Orthorhombic Hf3NbN4 from first principles

This crystal was built from NbN (P63/mmc) by replacing 75% of the Nb by Hf in an ordered pattern.

The geometry is from PBEsol (VASP, 520 eV cutoff) under symmetry constraints. Values from the machine-learned potential MACE-MPA-0 follow a separate relaxation.

Computing times, on virtual CPUs of a shared server
Method | k-points | One run
PBEsol (VASP) | 12×12×12 | 2.9 min on 4 CPUs
r2SCAN (VASP) | 12×12×12 | 3.4 min on 16 CPUs
MACE-MPA-0 | n/a | under 1 s on 1 CPU
One run is the wall time to compute the 8-atom cell from scratch, at fixed geometry with those k-points, plus any analysis of its bands, orbitals and charges, which differs between methods.

The density of states is a broadened average over interpolated bands, and can be 20% or more from the value at the Fermi level itself.

The crystal is orthorhombic (Imm2). Its primitive cell in POSCAR format:
Hf3NbN4
1.0
-3.0755 0 0
0 5.3341 0
1.5377 -2.667 -5.4093
N Hf Nb
4 3 1
Direct
0.7493 0.7467 0.4985
0.2485 0.2515 0.497
0.0015 0.0045 0.003
0.5007 0.4982 0.0015
0.125 0.7918 0.25
0.8753 0.2082 0.7506
0.3747 0.7076 0.7494
0.625 0.2915 0.25

At 0 K, MACE-MPA-0 finds no imaginary vibration in a supercell of 32 atoms.

Formation energy (eV/atom): PBEsol gives −1.788, MACE-MPA-0 gives −1.619
Volume per atom (Å³): PBEsol gives 11.09, MACE-MPA-0 gives 11.41
Bulk modulus (GPa): MACE-MPA-0 gives 290
Density of states at E_F (states/eV per atom): PBEsol gives 0.31

It has no band gap in PBEsol, and the states at the Fermi level are mainly Hf d and Nb d.